Relaxed structures: ScSb3Se3Te3

One point defect at a time was put into ScSb3Se3Te3: Te vacancy (site 1 of 3); Se interstitial. The perfect cell has 30 atoms. Its lattice was held, and the atoms relaxed.

ScSb3Se3Te3 (Cm), relaxed in HSE06+D3 (VASP):
{"group": "Cm", "cell": {"a": 7.084, "b": 4.093, "c": 20.029, "beta": 96.78}, "sites": [["Sb", "2a", 0.1941, 0, 0.5827], ["Sb", "2a", 0.1986, 0.5, 0.0955], ["Sb", "2a", 0.3044, 0, 0.9131], ["Sc", "2a", 0.3009, 0.5, 0.4032], ["Se", "2a", 0.0007, 0, 0.0019], ["Se", "2a", 0.1138, 0, 0.3413], ["Se", "2a", 0.4955, 0, 0.4859], ["Te", "2a", 0.1081, 0.5, 0.8243], ["Te", "2a", 0.3897, 0.5, 0.6694], ["Te", "2a", 0.3943, 0, 0.1826]]}

A neutral Te vacancy (site 1 of 3) in ScSb3Se3Te3 (Cm), 30-atom cell, relaxed in HSE06+D3 (VASP):
29
Lattice="6.135 -3.542 -0.0005 6.1369 3.5454 -0.0003 -2.0463 1.1814 19.8896" pbc="T T T"
Se 8.171 -0.131 0.165
Se 4.201 0.076 0.165
Sb 2.036 1.199 1.912
Sb 6.116 1.182 1.912
Sb 3.792 -2.189 2.077
Te 6.063 -1.149 3.603
Te 4.028 2.411 3.603
Se 0.025 -0.014 6.736
Se 4.11 -0.014 6.747
Se 8.204 -0.007 6.747
Sc 4.114 -2.375 7.969
Sc 2.066 1.17 7.967
Sc 6.157 1.171 7.966
Se 2.069 -1.194 9.626
Se 6.162 -1.197 9.627
Se 4.119 2.349 9.627
Sb 0.017 -0.01 11.542
Sb 4.111 -0.014 11.54
Sb 8.205 -0.008 11.54
Te 4.111 -2.374 13.269
Te 2.071 1.17 13.269
Te 6.159 1.167 13.268
Te 2.055 -1.186 16.422
Te 6.152 -1.213 16.438
Te 4.129 2.366 16.438
Sb -0.071 0.041 18.247
Sb 4.086 -0.047 18.171
Sb 8.221 0.03 18.17
Se 4.071 -2.35 19.867

A neutral Te vacancy (site 1 of 3) in ScSb3Se3Te3 (Cm), 30-atom cell, relaxed in rVV10 (our DFT code):
29
Lattice="6.2829 -3.6274 0.0016 6.2823 3.6264 0.0008 -2.0904 1.2069 19.8999" pbc="T T T"
Se 6.258 -3.613 0.07
Se 8.381 -0.086 0.168
Se 4.264 0.038 0.167
Sb 2.09 1.139 2.034
Sb 6.341 1.247 2.035
Sb 3.953 -2.282 2.133
Te 6.248 -1.196 3.734
Te 4.159 2.441 3.734
Se 0.014 -0.008 6.687
Se 4.197 -0.01 6.686
Se 8.389 -0.003 6.687
Sc 4.2 -2.425 7.908
Sc 2.107 1.203 7.906
Sc 6.294 1.2 7.907
Se 2.115 -1.221 9.555
Se 6.3 -1.215 9.562
Se 4.202 2.405 9.562
Sb 0.009 -0.005 11.556
Sb 4.197 -0.007 11.553
Sb 8.387 -0.005 11.554
Te 4.203 -2.427 13.322
Te 2.105 1.201 13.324
Te 6.295 1.202 13.325
Te 2.101 -1.213 16.378
Te 6.299 -1.236 16.387
Te 4.22 2.417 16.386
Sb 4.194 -0.028 18.173
Sb 8.403 0.009 18.174
Sb -0.027 0.016 18.255

A neutral Te vacancy (site 1 of 3) in ScSb3Se3Te3 (Cm), 30-atom cell, relaxed in r2SCAN+D3(BJ) (our DFT code):
29
Lattice="6.1556 -3.5539 -0.0009 6.1586 3.5592 -0.0005 -2.0541 1.1859 19.9125" pbc="T T T"
Se 6.141 -3.545 0.033
Se 8.205 -0.107 0.184
Se 4.198 0.061 0.185
Sb 2.046 1.165 1.963
Sb 6.173 1.205 1.963
Sb 3.833 -2.213 2.109
Te 6.102 -1.157 3.654
Te 4.056 2.408 3.654
Se 0.017 -0.01 6.722
Se 4.115 -0.008 6.726
Se 8.223 -0.001 6.726
Sc 4.118 -2.377 7.94
Sc 2.066 1.179 7.94
Sc 6.171 1.18 7.939
Se 2.073 -1.197 9.589
Se 6.174 -1.194 9.593
Se 4.124 2.363 9.593
Sb 0.011 -0.006 11.527
Sb 4.116 -0.007 11.523
Sb 8.223 -0.002 11.522
Te 4.118 -2.378 13.26
Te 2.068 1.179 13.263
Te 6.172 1.179 13.263
Te 2.064 -1.192 16.461
Te 6.171 -1.217 16.478
Te 4.143 2.377 16.478
Sb 4.106 -0.036 18.221
Sb 8.243 0.022 18.22
Sb -0.046 0.026 18.308

A neutral Se interstitial in ScSb3Se3Te3 (Cm), 30-atom cell, relaxed in HSE06+D3 (VASP):
31
Lattice="6.135 -3.542 -0.0005 6.1369 3.5454 -0.0003 -2.0463 1.1814 19.8896" pbc="T T T"
Se 4.274 -0.284 0.224
Se 8.292 -0.059 0.204
Se 6.235 3.288 0.283
Sb 6.262 0.997 2.047
Sb 2.188 0.976 2.138
Sb 10.376 0.988 2.054
Te 6.267 -1.379 3.782
Te 4.207 2.166 3.8
Te 8.303 2.193 3.796
Se -0.111 0.072 6.649
Se 8.077 0.088 6.643
Se 3.982 0.088 6.654
Sc 3.985 -2.267 7.872
Sc 1.925 1.274 7.87
Sc 6.029 1.264 7.874
Se 1.929 -1.061 9.477
Se 6.014 -1.072 9.454
Se 3.966 2.489 9.482
Sb -0.135 0.134 11.401
Sb 8.048 0.134 11.369
Sb 3.946 0.151 11.367
Te 3.917 -2.219 13.068
Te 1.938 1.315 13.101
Te 6.003 1.331 13.091
Se -0.308 0.746 15.659
Te 6.397 -0.427 16.214
Te 4.009 1.999 16.7
Te 8.48 2.093 16.675
Sb 6.247 3.225 18.103
Sb 4.266 -0.196 18.489
Sb 2.228 3.365 18.494

A neutral Se interstitial in ScSb3Se3Te3 (Cm), 30-atom cell, relaxed in rVV10 (our DFT code):
31
Lattice="6.2829 -3.6274 0.0016 6.2823 3.6264 0.0008 -2.0904 1.2069 19.8999" pbc="T T T"
Se 4.308 -0.254 0.206
Se 8.484 -0.114 0.238
Se 6.418 3.396 0.259
Sb 6.399 1.03 2.109
Sb 10.603 1.029 2.12
Sb 2.226 1.018 2.168
Te 6.399 -1.378 3.875
Te 4.292 2.246 3.884
Te 8.483 2.251 3.879
Se -0.09 0.053 6.626
Se 4.096 0.068 6.638
Se 8.291 0.063 6.633
Sc 4.104 -2.343 7.848
Sc 1.989 1.278 7.847
Sc 6.194 1.272 7.852
Se 1.99 -1.105 9.434
Se 6.173 -1.12 9.412
Se 4.089 2.531 9.439
Sb -0.128 0.142 11.424
Sb 4.048 0.15 11.401
Sb 8.249 0.123 11.404
Te 4.015 -2.278 13.134
Te 6.157 1.359 13.145
Te 1.998 1.337 13.176
Se -0.31 0.747 15.654
Te 6.541 -0.433 16.187
Te 4.087 2.054 16.593
Te 8.667 2.165 16.584
Sb 6.4 3.286 18.177
Sb 4.351 -0.206 18.429
Sb 2.299 3.449 18.448

A neutral Se interstitial in ScSb3Se3Te3 (Cm), 30-atom cell, relaxed in r2SCAN+D3(BJ) (our DFT code):
31
Lattice="6.1556 -3.5539 -0.0009 6.1586 3.5592 -0.0005 -2.0541 1.1859 19.9125" pbc="T T T"
Se 4.28 -0.279 0.228
Se 8.319 -0.057 0.212
Se 6.252 3.309 0.29
Sb 2.188 0.983 2.139
Sb 6.274 1.007 2.063
Sb 10.401 1.003 2.071
Te 6.286 -1.372 3.805
Te 4.21 2.182 3.82
Te 8.319 2.212 3.817
Se -0.103 0.066 6.662
Se 4.002 0.082 6.666
Se 8.113 0.084 6.656
Sc 4.006 -2.28 7.874
Sc 1.939 1.273 7.872
Sc 6.056 1.263 7.876
Se 6.042 -1.08 9.447
Se 1.944 -1.074 9.472
Se 3.988 2.491 9.476
Sb -0.133 0.141 11.415
Sb 8.076 0.136 11.38
Sb 3.96 0.154 11.375
Te 3.93 -2.225 13.088
Te 1.952 1.318 13.125
Te 6.025 1.339 13.108
Se -0.31 0.741 15.672
Te 6.425 -0.43 16.217
Te 4.014 2.01 16.704
Te 8.502 2.109 16.679
Sb 6.264 3.247 18.137
Sb 4.285 -0.204 18.495
Sb 2.229 3.373 18.51
